Relaxed structures: PtCoO2

In PtCoO2, one Co atom in 7 was replaced by Ge, As or Se. All runs used one cell of 28 atoms, in which the atoms and the lattice relaxed.

PtCoO2 (R-3m), relaxed in TM (VASP):
{"group": "R-3m", "cell": {"a": 2.819, "c": 17.937}, "sites": [["Co", "3a", 0, 0, 0], ["O", "6c", 0, 0, 0.3881], ["Pt", "3b", 0, 0, 0.5]]}

Ge substituting for Co in PtCoO2 (R-3m), 1 in 7, relaxed in r2SCAN (VASP):
{"group": "R-3", "cell": {"a": 7.518, "c": 17.923}, "sites": [["Co", "18f", 0.046, 0.81, 0.6666], ["Ge", "3a", 0, 0, 0], ["O", "6c", 0, 0, 0.3878], ["O", "18f", 0.0475, 0.8114, 0.0547], ["O", "18f", 0.0476, 0.8098, 0.2794], ["Pt", "3b", 0, 0, 0.5], ["Pt", "18f", 0.0487, 0.8104, 0.1681]]}

Ge substituting for Co in PtCoO2 (R-3m), 1 in 7, relaxed in PBEsol (VASP):
{"group": "R-3", "cell": {"a": 7.477, "c": 17.821}, "sites": [["Co", "18f", 0.0457, 0.8101, 0.6665], ["Ge", "3a", 0, 0, 0], ["O", "6c", 0, 0, 0.3879], ["O", "18f", 0.0474, 0.8098, 0.2794], ["O", "18f", 0.0479, 0.8093, 0.0551], ["Pt", "3b", 0, 0, 0.5], ["Pt", "18f", 0.0487, 0.81, 0.1682]]}

Ge substituting for Co in PtCoO2 (R-3m), 1 in 7, relaxed in TM (VASP):
{"group": "R-3", "cell": {"a": 7.503, "c": 18.028}, "sites": [["Co", "18f", 0.046, 0.236, 0.6666], ["Ge", "3a", 0, 0, 0], ["O", "6c", 0, 0, 0.3881], ["O", "18f", 0.0475, 0.2377, 0.279], ["O", "18f", 0.0476, 0.2369, 0.0551], ["Pt", "3b", 0, 0, 0.5], ["Pt", "18f", 0.0486, 0.2384, 0.168]]}

As substituting for Co in PtCoO2 (R-3m), 1 in 7, relaxed in r2SCAN (VASP):
{"group": "R-3", "cell": {"a": 7.537, "c": 17.987}, "sites": [["As", "3a", 0, 0, 0], ["Co", "18f", 0.0455, 0.8099, 0.6665], ["O", "6c", 0, 0, 0.3877], ["O", "18f", 0.0474, 0.8138, 0.0547], ["O", "18f", 0.0474, 0.8098, 0.2796], ["Pt", "3b", 0, 0, 0.5], ["Pt", "18f", 0.0494, 0.8123, 0.1687]]}

As substituting for Co in PtCoO2 (R-3m), 1 in 7, relaxed in PBEsol (VASP):
{"group": "R-3", "cell": {"a": 7.508, "c": 17.882}, "sites": [["As", "3a", 0, 0, 0], ["Co", "18f", 0.0448, 0.2346, 0.6664], ["O", "6c", 0, 0, 0.388], ["O", "18f", 0.0468, 0.2371, 0.2795], ["O", "18f", 0.0489, 0.244, 0.0557], ["Pt", "3b", 0, 0, 0.5], ["Pt", "18f", 0.0488, 0.2393, 0.1686]]}

As substituting for Co in PtCoO2 (R-3m), 1 in 7, relaxed in TM (VASP):
{"group": "R-3", "cell": {"a": 7.52, "c": 18.103}, "sites": [["As", "3a", 0, 0, 0], ["Co", "18f", 0.0454, 0.8099, 0.6665], ["O", "6c", 0, 0, 0.3882], ["O", "18f", 0.0471, 0.8096, 0.2792], ["O", "18f", 0.0478, 0.8108, 0.0554], ["Pt", "3b", 0, 0, 0.5], ["Pt", "18f", 0.0491, 0.8112, 0.1686]]}

Se substituting for Co in PtCoO2 (R-3m), 1 in 7, relaxed in r2SCAN (VASP):
{"group": "R-3", "cell": {"a": 7.578, "c": 18.013}, "sites": [["Co", "18f", 0.0434, 0.2325, 0.6664], ["O", "6c", 0, 0, 0.3881], ["O", "18f", 0.0466, 0.2369, 0.2797], ["O", "18f", 0.05, 0.2513, 0.0568], ["Pt", "3b", 0, 0, 0.5], ["Pt", "18f", 0.0476, 0.2404, 0.1687], ["Se", "3a", 0, 0, 0]]}

Se substituting for Co in PtCoO2 (R-3m), 1 in 7, relaxed in PBEsol (VASP):
{"group": "R-3", "cell": {"a": 7.525, "c": 17.929}, "sites": [["Co", "18f", 0.0435, 0.811, 0.6663], ["O", "6c", 0, 0, 0.3884], ["O", "18f", 0.0467, 0.8097, 0.2797], ["O", "18f", 0.0499, 0.7981, 0.0573], ["Pt", "3b", 0, 0, 0.5], ["Pt", "18f", 0.0476, 0.8071, 0.169], ["Se", "3a", 0, 0, 0]]}

Se substituting for Co in PtCoO2 (R-3m), 1 in 7, relaxed in TM (VASP):
{"group": "R-3", "cell": {"a": 7.549, "c": 18.147}, "sites": [["Co", "18f", 0.0437, 0.8108, 0.6663], ["O", "6c", 0, 0, 0.3886], ["O", "18f", 0.0465, 0.8097, 0.2794], ["O", "18f", 0.0499, 0.7986, 0.0575], ["Pt", "3b", 0, 0, 0.5], ["Pt", "18f", 0.0476, 0.8074, 0.1689], ["Se", "3a", 0, 0, 0]]}
